Relaxed structures from a DFT study of interstitial Mg in ZrO2 (Pca21)

They can include metastable forms and reference structures, such as a clean host or a free molecule. Learned potentials proposed many of the starting structures, and made any amorphous part.

A periodic cell (MgO64Zr32, charge +2), relaxed in DD-RSH-CAM:
97
Lattice="10.5722 0 0 5.2861 -10.1442 0 5.2861 0 -10.1948" pbc="T T T"
Zr 18.698 -6.211 -10.18
Zr 10.737 -3.859 -10.182
Zr 8.09 -1.355 -10.163
Zr 13.462 -1.245 -10.176
Zr 10.729 -8.936 -10.147
Zr 16.438 -8.937 -10.132
Mg 13.803 -8.773 -10.015
O 12.441 -9.938 -9.093
O 14.992 -10.036 -9.035
O 20.202 -10.111 -8.889
O 12.026 -5.187 -8.896
O 17.325 -5.183 -8.908
O 9.39 -4.894 -8.901
O 14.672 -4.946 -8.918
O 12.324 -0.042 -8.902
O 13.899 -7.388 -8.551
O 8.692 -7.312 -8.464
O 11.338 -2.788 -8.462
O 6.104 -2.732 -8.535
O 16.699 -7.852 -8.393
O 13.982 -2.295 -8.408
O 8.68 -2.234 -8.417
O 11.283 -7.872 -8.343
Zr 10.372 -6.263 -7.612
Zr 15.677 -6.278 -7.648
Zr 7.76 -3.887 -7.623
Zr 13.02 -3.868 -7.592
Zr 10.426 -1.2 -7.631
Zr 18.424 -8.874 -7.505
Zr 5.092 -1.309 -7.53
Zr 13.006 -8.803 -7.364
O 14.344 -10.041 -6.381
O 6.408 -5.25 -6.363
O 14.363 -4.942 -6.356
O 6.406 -0.108 -6.417
O 11.704 -0.135 -6.38
O 9.061 -10.052 -6.309
O 11.705 -5.233 -6.337
O 9.048 -4.934 -6.336
O 14.938 -7.422 -6.037
O 9.709 -7.378 -5.92
O 12.406 -2.85 -5.88
O 7.084 -2.822 -5.931
O 9.772 -2.271 -5.896
O 17.675 -7.909 -5.822
O 4.465 -2.294 -5.845
O 12.339 -7.871 -5.728
Zr 15.949 -8.966 -5.119
Zr 5.413 -3.92 -5.058
Zr 10.665 -3.892 -5.056
Zr 8.051 -1.243 -5.099
Zr 13.305 -1.245 -5.058
Zr 10.634 -8.98 -5.045
Zr 8.055 -6.274 -5.045
Zr 13.343 -6.221 -5.038
O 6.688 -0.19 -3.859
O 11.95 -0.192 -3.851
O 9.313 -10.009 -3.792
O 14.618 -10 -3.83
O 11.99 -5.262 -3.791
O 6.718 -5.222 -3.805
O 9.367 -4.969 -3.796
O 14.642 -4.946 -3.811
O 5.984 -7.928 -3.363
O 13.961 -7.326 -3.356
O 8.647 -2.256 -3.37
O 11.264 -7.983 -3.264
O 8.653 -7.34 -3.32
O 11.29 -2.853 -3.336
O 5.997 -2.845 -3.316
O 3.353 -2.254 -3.321
Zr 7.693 -9.002 -2.632
Zr 13.071 -9.004 -2.606
Zr 13.024 -3.908 -2.557
Zr 5.117 -6.296 -2.515
Zr 10.393 -6.342 -2.497
Zr 7.752 -3.864 -2.546
Zr 5.088 -1.201 -2.527
Zr 10.394 -1.187 -2.539
O 8.952 -10.04 -1.282
O 14.379 -9.992 -1.26
O 6.471 -5.209 -1.258
O 3.826 -4.903 -1.273
O 9.124 -4.929 -1.275
O 6.515 -0.203 -1.283
O 1.099 -0.124 -1.295
O 11.74 -5.273 -1.25
O 12.602 -7.873 -0.849
O 7.196 -7.836 -0.823
O 4.596 -7.262 -0.753
O 7.211 -2.868 -0.767
O 12.453 -2.895 -0.821
O 9.836 -2.269 -0.816
O 4.539 -2.24 -0.787
O 9.837 -7.439 -0.684
Zr 8.033 -6.089 -0.008
Zr 10.738 -3.903 -0.004

A periodic cell (MgO64Zr32, charge +1, net moment 1 μB), relaxed in DD-RSH-CAM:
97
Lattice="10.5722 0 0 5.2861 -10.1442 0 5.2861 0 -10.1948" pbc="T T T"
Zr 16.372 -8.961 -10.183
Zr 18.714 -6.218 -10.166
Zr 16.05 -3.885 -10.17
Zr 10.711 -3.814 -10.157
Zr 8.055 -1.249 -10.154
Zr 13.443 -1.214 -10.185
Zr 10.763 -8.934 -10.106
Mg 13.825 -8.575 -10.069
O 19.966 -9.979 -8.892
O 14.705 -9.936 -8.943
O 12 -5.161 -8.885
O 17.313 -5.242 -8.915
O 9.383 -4.897 -8.903
O 14.648 -4.889 -8.925
O 12.102 -0.139 -8.91
O 6.669 -0.336 -8.81
O 13.886 -7.305 -8.521
O 16.656 -7.914 -8.399
O 8.667 -7.279 -8.405
O 6.005 -2.91 -8.383
O 11.302 -2.802 -8.396
O 8.664 -2.237 -8.417
O 13.954 -2.226 -8.393
O 11.253 -7.937 -8.342
Zr 15.664 -6.289 -7.67
Zr 18.398 -8.938 -7.582
Zr 10.39 -6.256 -7.6
Zr 7.744 -3.895 -7.618
Zr 13.04 -3.837 -7.583
Zr 5.12 -1.213 -7.618
Zr 10.388 -1.172 -7.621
Zr 12.954 -8.99 -7.545
O 14.381 -10.027 -6.355
O 6.439 -5.259 -6.369
O 9.09 -4.928 -6.351
O 14.385 -4.933 -6.371
O 11.74 -0.154 -6.38
O 9.109 -10.012 -6.328
O 11.734 -5.218 -6.344
O 6.434 -0.156 -6.302
O 9.807 -7.312 -5.86
O 15.081 -7.339 -5.946
O 9.827 -2.24 -5.865
O 7.194 -7.942 -5.825
O 12.432 -7.899 -5.8
O 7.184 -2.865 -5.849
O 12.469 -2.854 -5.832
O 4.533 -2.26 -5.837
Zr 15.996 -8.956 -5.122
Zr 8.079 -6.266 -5.074
Zr 13.373 -6.259 -5.077
Zr 5.437 -3.906 -5.088
Zr 10.71 -3.883 -5.059
Zr 8.077 -1.213 -5.074
Zr 13.38 -1.22 -5.074
Zr 10.718 -8.937 -5.039
O 9.364 -9.993 -3.789
O 14.678 -9.987 -3.818
O 12.026 -5.251 -3.801
O 6.748 -5.22 -3.8
O 9.39 -4.933 -3.807
O 14.676 -4.924 -3.809
O 6.745 -0.161 -3.803
O 12.003 -0.185 -3.833
O 6.019 -7.912 -3.358
O 11.319 -7.944 -3.252
O 8.695 -7.311 -3.327
O 13.983 -7.305 -3.333
O 11.306 -2.856 -3.291
O 6.024 -2.825 -3.308
O 3.379 -2.225 -3.289
O 8.683 -2.212 -3.304
Zr 7.732 -8.956 -2.648
Zr 13.129 -8.985 -2.587
Zr 13.052 -3.9 -2.55
Zr 7.761 -3.842 -2.558
Zr 5.137 -6.276 -2.511
Zr 10.421 -6.29 -2.515
Zr 5.12 -1.193 -2.533
Zr 10.437 -1.175 -2.517
O 14.439 -9.991 -1.271
O 11.775 -5.253 -1.256
O 6.457 -5.15 -1.259
O 3.84 -4.881 -1.259
O 9.148 -4.867 -1.29
O 6.559 -0.205 -1.284
O 9.076 -9.904 -1.237
O 1.219 -0.106 -1.249
O 7.198 -7.738 -0.873
O 12.593 -7.915 -0.788
O 1.917 -2.869 -0.765
O 4.555 -2.167 -0.754
O 4.588 -7.266 -0.749
O 9.865 -7.335 -0.675
O 7.221 -2.856 -0.737
O 9.884 -2.21 -0.74
Zr 8.029 -5.987 -0.003

A periodic cell (MgO64Zr32, charge -1, net moment 1 μB), relaxed in DD-RSH-CAM:
97
Lattice="10.5722 0 0 5.2861 -10.1442 0 5.2861 0 -10.1948" pbc="T T T"
Zr 10.606 -8.906 -10.161
Zr 16.193 -8.931 -10.19
Zr 18.669 -6.166 -10.19
Zr 10.721 -3.901 -10.19
Zr 16.134 -3.869 -10.167
Zr 13.371 -1.234 -10.157
Mg 13.475 -9.074 -9.883
Zr 7.961 -1.738 -9.8
O 6.828 -0.064 -9.014
O 9.552 -0.003 -8.998
O 19.995 -9.981 -8.871
O 17.19 -5.371 -8.861
O 12.038 -5.225 -8.92
O 9.419 -4.976 -8.901
O 14.638 -4.922 -8.927
O 12.139 -0.12 -8.886
O 13.968 -7.491 -8.669
O 6.129 -2.67 -8.524
O 16.605 -7.956 -8.372
O 8.684 -7.314 -8.436
O 11.326 -2.831 -8.446
O 13.994 -2.226 -8.382
O 11.331 -7.915 -8.269
O 8.741 -2.245 -8.023
Zr 15.656 -6.28 -7.676
Zr 7.747 -3.97 -7.677
Zr 13.063 -3.866 -7.651
Zr 18.36 -8.91 -7.601
Zr 10.416 -6.284 -7.597
Zr 10.461 -1.18 -7.605
Zr 5.191 -1.088 -7.618
Zr 13.115 -8.581 -7.123
O 6.419 -5.265 -6.355
O 11.747 -5.217 -6.356
O 9.101 -4.941 -6.362
O 14.442 -4.878 -6.391
O 9.113 -9.976 -6.332
O 14.431 -10.008 -6.307
O 11.782 -0.158 -6.35
O 6.48 -0.072 -6.327
O 14.926 -7.467 -6.034
O 12.489 -2.86 -5.901
O 4.579 -2.19 -5.892
O 17.715 -7.905 -5.848
O 9.806 -7.316 -5.824
O 7.167 -2.859 -5.824
O 9.885 -2.182 -5.739
O 12.383 -7.962 -5.383
Zr 16.002 -9.011 -5.077
Zr 8.062 -6.252 -5.074
Zr 13.361 -6.19 -5.092
Zr 10.681 -3.889 -5.095
Zr 5.441 -3.848 -5.092
Zr 8.095 -1.232 -5.065
Zr 13.365 -1.224 -5.112
Zr 10.641 -8.99 -4.973
O 14.655 -4.927 -3.86
O 9.317 -10.034 -3.775
O 14.665 -9.986 -3.76
O 6.719 -5.198 -3.819
O 11.975 -5.248 -3.807
O 9.35 -4.92 -3.827
O 6.699 -0.203 -3.777
O 12.017 -0.182 -3.847
O 5.997 -7.866 -3.39
O 11.274 -2.857 -3.413
O 3.376 -2.262 -3.375
O 8.633 -7.29 -3.308
O 13.946 -7.281 -3.281
O 5.967 -2.837 -3.256
O 8.638 -2.211 -3.273
O 11.202 -8.009 -3.12
Zr 7.709 -8.976 -2.592
Zr 13.049 -8.962 -2.561
Zr 5.094 -6.248 -2.56
Zr 7.739 -3.854 -2.552
Zr 12.997 -3.864 -2.602
Zr 10.385 -6.277 -2.514
Zr 5.042 -1.19 -2.454
Zr 10.442 -1.248 -2.455
O 6.267 -10.037 -1.381
O 9.095 -9.807 -1.268
O 6.473 -5.226 -1.282
O 11.808 -5.216 -1.26
O 3.83 -4.862 -1.312
O 9.132 -4.873 -1.309
O 14.31 -9.975 -1.206
O 6.458 -0.215 -1.234
O 12.213 -2.618 -1.122
O 7.184 -7.848 -0.752
O 4.558 -7.227 -0.761
O 7.149 -2.865 -0.755
O 12.544 -7.904 -0.741
O 9.872 -7.24 -0.722
O 4.422 -2.269 -0.712
O 9.783 -2.224 -0.729
Zr 8.1 -6.137 -0.044

A periodic cell (MgO64Zr32, charge -2), relaxed in DD-RSH-CAM:
97
Lattice="10.5722 0 0 5.2861 -10.1442 0 5.2861 0 -10.1948" pbc="T T T"
Zr 10.588 -8.917 -10.171
Zr 16.157 -8.904 -10.161
Zr 18.66 -6.162 -10.177
Zr 16.136 -3.879 -10.163
Zr 13.356 -1.239 -10.143
Mg 13.43 -9.144 -9.878
Zr 7.968 -1.791 -9.786
O 6.77 -0.146 -9.075
O 9.545 -0.08 -9.035
O 19.977 -9.976 -8.873
O 17.156 -5.386 -8.863
O 12.025 -5.247 -8.941
O 9.422 -4.984 -8.896
O 14.603 -4.934 -8.929
O 12.129 -0.121 -8.883
O 14.045 -7.589 -8.752
O 11.334 -2.839 -8.458
O 6.114 -2.703 -8.501
O 8.702 -7.311 -8.422
O 13.992 -2.231 -8.371
O 16.605 -7.967 -8.344
O 11.366 -7.937 -8.279
O 8.747 -2.276 -8.005
Zr 7.736 -3.995 -7.678
Zr 18.362 -8.91 -7.604
Zr 10.458 -6.289 -7.594
Zr 15.586 -6.288 -7.632
Zr 13.062 -3.902 -7.65
Zr 10.467 -1.188 -7.61
Zr 5.2 -1.082 -7.628
Zr 13.146 -8.473 -7.108
O 6.441 -5.275 -6.353
O 9.103 -4.942 -6.368
O 14.502 -4.773 -6.354
O 11.8 -0.163 -6.359
O 9.132 -9.96 -6.34
O 14.45 -9.981 -6.33
O 11.723 -5.144 -6.35
O 6.5 -0.054 -6.346
O 14.996 -7.446 -5.97
O 12.494 -2.839 -5.9
O 4.61 -2.145 -5.865
O 7.185 -7.923 -5.831
O 9.852 -7.297 -5.813
O 7.18 -2.853 -5.818
O 9.887 -2.153 -5.735
O 12.42 -7.979 -5.317
Zr 16.012 -9.026 -5.081
Zr 8.065 -6.249 -5.082
Zr 13.356 -6.181 -5.143
Zr 10.668 -3.864 -5.087
Zr 5.449 -3.841 -5.091
Zr 8.092 -1.194 -5.089
Zr 13.38 -1.217 -5.123
Zr 10.663 -8.992 -4.981
O 12.022 -0.183 -3.855
O 9.322 -10.02 -3.778
O 14.656 -9.978 -3.765
O 6.719 -5.192 -3.827
O 11.961 -5.236 -3.818
O 9.338 -4.904 -3.833
O 14.654 -4.912 -3.844
O 6.691 -0.209 -3.773
O 5.995 -7.863 -3.389
O 11.272 -2.851 -3.403
O 3.367 -2.254 -3.37
O 8.628 -7.276 -3.308
O 8.63 -2.205 -3.286
O 13.933 -7.265 -3.243
O 5.961 -2.836 -3.236
O 11.19 -8.013 -3.106
Zr 7.705 -8.967 -2.604
Zr 13.032 -8.944 -2.56
Zr 5.077 -6.252 -2.569
Zr 13.002 -3.872 -2.609
Zr 7.735 -3.848 -2.561
Zr 10.389 -6.263 -2.54
Zr 10.423 -1.25 -2.457
Zr 5.036 -1.182 -2.449
O 6.234 -10.018 -1.416
O 9.068 -9.809 -1.274
O 6.479 -5.236 -1.292
O 11.81 -5.216 -1.269
O 3.828 -4.865 -1.303
O 9.13 -4.869 -1.314
O 14.284 -9.979 -1.205
O 6.426 -0.199 -1.218
O 12.208 -2.628 -1.114
O 4.553 -7.228 -0.752
O 9.886 -7.217 -0.761
O 7.148 -2.867 -0.757
O 7.184 -7.867 -0.747
O 12.534 -7.907 -0.714
O 4.419 -2.288 -0.719
O 9.778 -2.221 -0.725
Zr 8.112 -6.162 -0.066
Zr 5.439 -3.92 -0.001

A periodic cell (MgO64Zr32, charge +1, net moment 1 μB), relaxed in DD-RSH-CAM:
97
Lattice="10.5722 0 0 5.2861 -10.1442 0 5.2861 0 -10.1948" pbc="T T T"
Zr 10.718 -8.93 -10.156
Zr 18.698 -6.202 -10.188
Zr 10.735 -3.865 -10.177
Zr 13.441 -1.236 -10.187
Mg 13.88 -8.765 -10.075
Zr 8.083 -1.351 -10.143
Zr 16.542 -8.926 -10.027
O 12.397 -9.955 -9.105
O 14.931 -10.02 -9.019
O 20.114 -10.086 -8.899
O 12.013 -5.221 -8.901
O 17.309 -5.192 -8.906
O 9.38 -4.883 -8.908
O 14.656 -4.941 -8.921
O 12.169 -0.279 -8.791
O 13.893 -7.394 -8.563
O 8.681 -7.276 -8.457
O 6.105 -2.727 -8.527
O 11.308 -2.868 -8.419
O 13.988 -2.314 -8.42
O 8.69 -2.241 -8.402
O 11.266 -7.898 -8.339
O 16.652 -7.882 -8.266
Zr 10.457 -1.188 -7.657
Zr 18.396 -8.92 -7.589
Zr 10.37 -6.269 -7.623
Zr 15.669 -6.252 -7.627
Zr 7.768 -3.893 -7.617
Zr 13.009 -3.881 -7.603
Zr 5.069 -1.295 -7.544
Zr 13.033 -8.839 -7.411
O 14.371 -10.037 -6.382
O 6.412 -5.242 -6.36
O 14.368 -4.946 -6.362
O 6.428 -0.137 -6.433
O 9.08 -10.056 -6.331
O 11.712 -5.242 -6.34
O 9.058 -4.935 -6.34
O 11.715 -0.151 -6.336
O 14.967 -7.397 -6.005
O 9.752 -7.353 -5.895
O 12.432 -2.86 -5.872
O 7.117 -2.838 -5.904
O 4.484 -2.289 -5.858
O 9.796 -2.265 -5.871
O 7.152 -7.929 -5.796
O 12.371 -7.896 -5.763
Zr 10.647 -8.986 -5.076
Zr 15.975 -8.954 -5.124
Zr 13.341 -6.232 -5.051
Zr 5.425 -3.906 -5.051
Zr 10.675 -3.898 -5.056
Zr 8.074 -1.237 -5.105
Zr 13.309 -1.229 -5.072
Zr 8.073 -6.29 -5.042
O 6.692 -0.194 -3.86
O 9.322 -10.005 -3.805
O 14.627 -9.994 -3.841
O 12.014 -5.252 -3.794
O 6.724 -5.221 -3.806
O 9.387 -4.969 -3.787
O 14.653 -4.941 -3.821
O 11.958 -0.198 -3.84
O 5.979 -7.917 -3.354
O 13.967 -7.324 -3.372
O 8.64 -2.244 -3.352
O 11.267 -7.973 -3.325
O 8.65 -7.326 -3.299
O 5.993 -2.841 -3.301
O 11.291 -2.849 -3.331
O 3.364 -2.251 -3.329
Zr 7.687 -8.999 -2.639
Zr 13.059 -8.988 -2.615
Zr 13.022 -3.895 -2.562
Zr 10.389 -1.178 -2.551
Zr 10.414 -6.366 -2.469
Zr 5.107 -6.282 -2.53
Zr 7.756 -3.865 -2.55
Zr 5.083 -1.183 -2.514
O 8.898 -10.087 -1.316
O 14.367 -9.969 -1.265
O 6.467 -5.216 -1.269
O 11.73 -5.216 -1.259
O 3.824 -4.895 -1.28
O 9.119 -4.904 -1.276
O 6.533 -0.19 -1.265
O 1.059 -0.105 -1.307
O 12.549 -7.767 -0.961
O 7.205 -7.855 -0.814
O 4.588 -7.257 -0.762
O 7.209 -2.872 -0.755
O 12.447 -2.874 -0.821
O 4.549 -2.238 -0.772
O 9.831 -2.249 -0.808
O 9.842 -7.382 -0.686
Zr 8.04 -6.096 -0.022
Zr 10.726 -3.889 -0.004

A periodic cell (MgO64Zr32), relaxed in DD-RSH-CAM:
97
Lattice="10.5722 0 0 5.2861 -10.1442 0 5.2861 0 -10.1948" pbc="T T T"
Zr 18.718 -6.206 -10.181
Zr 16.033 -3.869 -10.175
Zr 10.717 -3.818 -10.155
Zr 8.044 -1.238 -10.154
Zr 13.426 -1.181 -10.176
Zr 10.766 -8.928 -10.115
Zr 16.491 -8.923 -10.053
Mg 13.939 -8.59 -10.127
O 14.681 -9.967 -8.942
O 19.946 -9.989 -8.902
O 17.306 -5.254 -8.917
O 12.001 -5.198 -8.888
O 9.381 -4.894 -8.904
O 14.641 -4.891 -8.924
O 6.644 -0.352 -8.814
O 12.034 -0.296 -8.797
O 13.914 -7.329 -8.545
O 8.677 -7.28 -8.43
O 6 -2.923 -8.374
O 11.277 -2.867 -8.365
O 8.656 -2.25 -8.411
O 13.956 -2.245 -8.391
O 11.261 -7.95 -8.347
O 16.654 -7.916 -8.288
Zr 12.966 -9.006 -7.589
Zr 18.389 -8.96 -7.605
Zr 10.386 -6.264 -7.613
Zr 15.657 -6.259 -7.649
Zr 7.747 -3.9 -7.619
Zr 13.026 -3.847 -7.593
Zr 5.109 -1.223 -7.62
Zr 10.395 -1.179 -7.626
O 14.39 -10.023 -6.363
O 6.438 -5.253 -6.36
O 9.089 -4.936 -6.352
O 14.381 -4.937 -6.375
O 9.119 -10.027 -6.344
O 11.728 -5.227 -6.344
O 6.45 -0.17 -6.312
O 11.74 -0.159 -6.336
O 9.812 -7.316 -5.873
O 15.088 -7.325 -5.934
O 7.217 -7.953 -5.792
O 12.447 -7.906 -5.835
O 7.191 -2.865 -5.84
O 12.475 -2.858 -5.832
O 4.536 -2.261 -5.832
O 9.828 -2.244 -5.843
Zr 10.727 -8.944 -5.067
Zr 16.002 -8.948 -5.121
Zr 8.089 -6.277 -5.063
Zr 13.365 -6.266 -5.083
Zr 5.443 -3.893 -5.076
Zr 10.711 -3.888 -5.056
Zr 8.084 -1.204 -5.079
Zr 13.374 -1.213 -5.078
O 9.368 -9.985 -3.808
O 14.675 -9.983 -3.825
O 6.753 -5.214 -3.796
O 12.044 -5.237 -3.804
O 9.401 -4.935 -3.8
O 14.682 -4.915 -3.814
O 6.737 -0.161 -3.799
O 12 -0.189 -3.82
O 13.994 -7.302 -3.357
O 6.013 -7.907 -3.348
O 11.322 -7.926 -3.32
O 8.693 -7.306 -3.317
O 6.013 -2.818 -3.292
O 11.301 -2.846 -3.292
O 3.38 -2.215 -3.293
O 8.671 -2.204 -3.296
Zr 7.728 -8.962 -2.655
Zr 13.112 -8.962 -2.59
Zr 13.046 -3.883 -2.552
Zr 5.136 -6.265 -2.523
Zr 10.438 -6.306 -2.494
Zr 7.757 -3.834 -2.544
Zr 5.11 -1.167 -2.511
Zr 10.424 -1.164 -2.517
O 8.996 -9.977 -1.294
O 14.425 -9.964 -1.276
O 6.462 -5.159 -1.262
O 11.761 -5.191 -1.269
O 3.841 -4.873 -1.267
O 9.137 -4.843 -1.284
O 6.565 -0.178 -1.252
O 1.176 -0.104 -1.246
O 7.229 -7.768 -0.86
O 12.575 -7.787 -0.918
O 4.61 -7.254 -0.755
O 1.904 -2.851 -0.767
O 9.891 -7.281 -0.7
O 7.212 -2.848 -0.723
O 4.556 -2.176 -0.745
O 9.866 -2.196 -0.739
Zr 8.041 -6.01 -0.012

A periodic cell (MgO64Zr32), relaxed in HSE06:
97
Lattice="10.5722 0 0 5.2861 -10.1442 0 5.2861 0 -10.1948" pbc="T T T"
Zr 13.411 -6.269 -10.17
Zr 18.654 -6.217 -10.19
Zr 10.759 -3.909 -10.18
Zr 10.772 -8.85 -10.117
Zr 16.02 -3.916 -10.145
Zr 13.401 -1.285 -10.006
O 19.935 -9.959 -9.008
O 12.002 -0.154 -8.972
O 14.648 -9.986 -8.922
O 17.307 -5.274 -8.87
O 12.018 -5.243 -8.914
O 9.386 -4.889 -8.914
O 14.653 -4.905 -8.876
O 6.722 -0.123 -8.924
O 11.398 -2.832 -8.471
O 11.332 -7.887 -8.39
O 16.58 -7.932 -8.38
O 8.696 -7.276 -8.428
O 13.961 -7.281 -8.408
O 6.02 -2.863 -8.353
O 8.645 -2.193 -8.262
O 13.996 -2.218 -8.319
Zr 13.094 -8.942 -7.651
Zr 18.322 -8.922 -7.697
Zr 10.422 -1.2 -7.709
Zr 5.192 -1.141 -7.685
Zr 15.731 -6.254 -7.593
Zr 10.405 -6.233 -7.61
Zr 7.732 -3.866 -7.589
Zr 13.062 -3.921 -7.612
O 9.188 -9.917 -6.441
O 14.485 -9.935 -6.417
O 11.779 -5.222 -6.369
O 9.137 -4.903 -6.359
O 6.551 -0.167 -6.391
O 11.815 -0.173 -6.429
O 6.461 -5.202 -6.319
O 14.409 -4.875 -6.331
O 7.229 -7.926 -5.89
O 12.499 -7.917 -5.864
O 15.14 -7.289 -5.852
O 12.466 -2.844 -5.911
O 9.907 -2.193 -5.859
O 4.628 -2.133 -5.94
O 9.869 -7.277 -5.83
O 7.211 -2.857 -5.774
Zr 8.18 -1.156 -5.215
Zr 13.401 -1.156 -5.227
Zr 10.776 -8.973 -5.094
Zr 16.042 -8.978 -5.134
Zr 8.087 -6.269 -5.112
Zr 13.39 -6.234 -5.083
Zr 10.766 -3.868 -5.079
Zr 5.375 -3.753 -4.998
O 14.778 -10.024 -3.878
O 6.947 -0.067 -3.903
O 9.308 -9.969 -3.844
O 6.728 -5.25 -3.82
O 12.016 -5.224 -3.827
O 14.715 -4.982 -3.818
O 9.379 -4.914 -3.822
O 12.059 -0.21 -3.847
O 3.465 -2.499 -3.726
O 6.006 -7.927 -3.354
O 8.651 -2.285 -3.351
O 11.281 -7.919 -3.319
O 8.629 -7.254 -3.29
O 13.949 -7.268 -3.33
O 11.286 -2.876 -3.241
O 5.996 -2.795 -3.169
Zr 7.701 -8.924 -2.573
Zr 5.135 -6.259 -2.566
Zr 10.427 -6.252 -2.557
Zr 7.81 -4.056 -2.583
Zr 13.026 -8.799 -2.505
Mg 7.209 -1.388 -2.453
Zr 10.421 -1.181 -2.536
Zr 13.02 -3.78 -2.442
Zr 4.497 -1.291 -2.404
O 8.756 -0.167 -1.476
O 6.19 -0.125 -1.413
O 11.785 -5.296 -1.258
O 6.523 -5.238 -1.274
O 3.884 -4.899 -1.265
O 9.15 -4.903 -1.259
O 1.021 -0.051 -1.278
O 8.974 -9.858 -1.196
O 7.269 -2.78 -0.887
O 7.161 -7.855 -0.764
O 4.463 -7.372 -0.847
O 9.842 -7.263 -0.765
O 12.462 -7.939 -0.719
O 9.93 -2.213 -0.659
O 1.932 -3.044 -0.55
O 4.595 -2.198 -0.505
Zr 10.66 -8.981 -0.041
Zr 2.748 -1.249 -0.021

A periodic cell (MgO64Zr32, charge +1, net moment 1 μB), relaxed in HSE06:
97
Lattice="10.5722 0 0 5.2861 -10.1442 0 5.2861 0 -10.1948" pbc="T T T"
Zr 13.422 -6.257 -10.167
Zr 18.668 -6.243 -10.18
Zr 16.061 -3.881 -10.188
Zr 8.037 -1.209 -10.159
Zr 10.781 -8.863 -10.11
Zr 13.392 -1.293 -9.967
O 19.971 -9.98 -8.975
O 14.685 -9.971 -8.891
O 12.033 -5.217 -8.921
O 17.346 -5.224 -8.9
O 9.419 -4.88 -8.918
O 14.688 -4.878 -8.9
O 6.751 -0.108 -8.889
O 12.035 -0.117 -8.931
O 11.447 -2.767 -8.539
O 11.349 -7.879 -8.393
O 16.617 -7.895 -8.394
O 8.719 -7.279 -8.429
O 13.976 -7.256 -8.395
O 6.083 -2.814 -8.422
O 8.687 -2.194 -8.328
O 14.033 -2.219 -8.286
Zr 18.354 -8.912 -7.659
Zr 10.449 -1.181 -7.687
Zr 13.11 -8.919 -7.635
Zr 10.431 -6.23 -7.618
Zr 15.75 -6.235 -7.62
Zr 7.782 -3.86 -7.61
Zr 13.082 -3.916 -7.615
Zr 5.206 -1.151 -7.636
O 9.186 -9.932 -6.405
O 14.486 -9.929 -6.393
O 11.801 -5.22 -6.377
O 9.157 -4.903 -6.366
O 14.445 -4.869 -6.351
O 6.555 -0.156 -6.363
O 11.819 -0.166 -6.395
O 6.499 -5.198 -6.344
O 7.234 -7.927 -5.87
O 12.505 -7.914 -5.857
O 15.156 -7.274 -5.859
O 12.477 -2.843 -5.9
O 9.896 -2.205 -5.894
O 4.61 -2.149 -5.853
O 9.878 -7.283 -5.835
O 7.223 -2.839 -5.828
Zr 13.377 -1.156 -5.17
Zr 8.176 -1.145 -5.199
Zr 10.773 -8.967 -5.075
Zr 16.042 -8.97 -5.108
Zr 8.111 -6.275 -5.115
Zr 13.414 -6.244 -5.126
Zr 10.751 -3.864 -5.09
Zr 5.447 -3.789 -5.039
O 6.931 -0.082 -3.866
O 14.766 -10.017 -3.847
O 9.305 -9.939 -3.817
O 6.717 -5.258 -3.836
O 12.016 -5.268 -3.838
O 9.377 -4.926 -3.833
O 14.681 -4.913 -3.815
O 12.038 -0.196 -3.818
O 3.304 -2.363 -3.498
O 13.965 -7.251 -3.353
O 8.668 -2.294 -3.366
O 6.011 -7.918 -3.334
O 11.292 -7.932 -3.299
O 8.633 -7.255 -3.281
O 11.265 -2.908 -3.29
O 6.014 -2.781 -3.213
Zr 7.705 -8.919 -2.551
Zr 5.13 -6.252 -2.569
Zr 7.816 -4.063 -2.591
Zr 13.022 -3.948 -2.557
Zr 13.063 -8.801 -2.51
Zr 10.412 -6.274 -2.549
Zr 10.435 -1.213 -2.522
Mg 7.274 -1.396 -2.425
Zr 4.612 -1.209 -2.39
O 8.781 -0.165 -1.445
O 6.24 -0.143 -1.357
O 11.792 -5.281 -1.272
O 6.514 -5.229 -1.282
O 3.864 -4.927 -1.268
O 9.154 -4.903 -1.267
O 1.059 -0.078 -1.254
O 9.001 -9.844 -1.155
O 4.48 -7.39 -0.863
O 7.264 -2.775 -0.903
O 7.172 -7.855 -0.751
O 9.856 -7.251 -0.75
O 12.48 -2.886 -0.796
O 12.476 -7.927 -0.736
O 9.895 -2.222 -0.671
O 4.512 -2.236 -0.607
Zr 10.693 -8.954 -0.013
Zr 5.479 -3.895 -0.001
